Relaxed structures: CaPdGa

Biaxial strain was applied to CaPdGa in the (100) plane. Positive strain is tensile. The atoms and the rest of the lattice relaxed, so that the only stress is the imposed one.

CaPdGa (P21/c), relaxed in r2SCAN:
{"group": "P2_1/c", "cell": {"a": 5.908, "b": 5.797, "c": 7.931, "beta": 113.81}, "sites": [["Ca", "4e", 0.2122, 0.6356, 0.8822], ["Ga", "4e", 0.2134, 0.1308, 0.0381], ["Pd", "4e", 0.3929, 0.1054, 0.8035]]}

CaPdGa (P21/c), relaxed in r2SCAN+D3(BJ)-ATM:
{"group": "P2_1/c", "cell": {"a": 5.883, "b": 5.759, "c": 7.888, "beta": 113.79}, "sites": [["Ca", "4e", 0.2125, 0.6343, 0.8828], ["Ga", "4e", 0.211, 0.1304, 0.0369], ["Pd", "4e", 0.3929, 0.1041, 0.8024]]}

CaPdGa (P21/c), +1% biaxial strain in the (100) plane, relaxed in r2SCAN:
{"group": "P2_1/c", "cell": {"a": 5.867, "b": 5.855, "c": 8.01, "beta": 114.17}, "sites": [["Ca", "4e", 0.2116, 0.6367, 0.8811], ["Ga", "4e", 0.2155, 0.1312, 0.0396], ["Pd", "4e", 0.3913, 0.1081, 0.8048]]}

CaPdGa (P21/c), +1% biaxial strain in the (100) plane, relaxed in PBEsol:
{"group": "P2_1/c", "cell": {"a": 5.845, "b": 5.775, "c": 7.905, "beta": 113.9}, "sites": [["Ca", "4e", 0.2126, 0.6348, 0.8824], ["Ga", "4e", 0.2117, 0.1311, 0.0364], ["Pd", "4e", 0.393, 0.1031, 0.8015]]}

CaPdGa (P21/c), +2% biaxial strain in the (100) plane, relaxed in r2SCAN:
{"group": "P2_1/c", "cell": {"a": 5.83, "b": 5.913, "c": 8.089, "beta": 114.57}, "sites": [["Ca", "4e", 0.211, 0.6378, 0.8797], ["Ga", "4e", 0.2175, 0.1316, 0.0412], ["Pd", "4e", 0.3901, 0.1112, 0.8066]]}

CaPdGa (P21/c), +2% biaxial strain in the (100) plane, relaxed in PBEsol:
{"group": "P2_1/c", "cell": {"a": 5.806, "b": 5.832, "c": 7.983, "beta": 114.27}, "sites": [["Ca", "4e", 0.2121, 0.6358, 0.8813], ["Ga", "4e", 0.2136, 0.1316, 0.0377], ["Pd", "4e", 0.3915, 0.1058, 0.8027]]}

CaPdGa (P21/c), +3% biaxial strain in the (100) plane, relaxed in r2SCAN:
{"group": "P2_1/c", "cell": {"a": 5.794, "b": 5.971, "c": 8.168, "beta": 114.99}, "sites": [["Ca", "4e", 0.2105, 0.6389, 0.878], ["Ga", "4e", 0.2195, 0.1318, 0.0431], ["Pd", "4e", 0.389, 0.1147, 0.8088]]}

CaPdGa (P21/c), +3% biaxial strain in the (100) plane, relaxed in PBEsol:
{"group": "P2_1/c", "cell": {"a": 5.769, "b": 5.89, "c": 8.062, "beta": 114.66}, "sites": [["Ca", "4e", 0.2115, 0.6369, 0.8799], ["Ga", "4e", 0.2154, 0.132, 0.0392], ["Pd", "4e", 0.3903, 0.109, 0.8043]]}

CaPdGa (P21/c), +3% biaxial strain in the (100) plane, relaxed in r2SCAN+D3(BJ)-ATM:
{"group": "P2_1/c", "cell": {"a": 5.765, "b": 5.931, "c": 8.125, "beta": 114.92}, "sites": [["Ca", "4e", 0.2108, 0.6374, 0.8789], ["Ga", "4e", 0.2167, 0.1317, 0.0413], ["Pd", "4e", 0.3891, 0.113, 0.8072]]}

CaPdGa (P21/c), +3% biaxial strain in the (100) plane, other dimensions held, relaxed in r2SCAN:
{"group": "P2_1/c", "cell": {"a": 5.937, "b": 5.971, "c": 8.168, "beta": 114.45}, "sites": [["Ca", "4e", 0.2099, 0.6411, 0.8782], ["Ga", "4e", 0.2243, 0.1329, 0.0449], ["Pd", "4e", 0.3908, 0.1134, 0.8099]]}

CaPdGa (P21/c), +3% biaxial strain in the (100) plane, other dimensions held, relaxed in PBEsol:
{"group": "P2_1/c", "cell": {"a": 5.916, "b": 5.89, "c": 8.062, "beta": 114.2}, "sites": [["Ca", "4e", 0.2112, 0.6387, 0.8801], ["Ga", "4e", 0.2197, 0.1323, 0.0411], ["Pd", "4e", 0.3922, 0.1082, 0.8059]]}
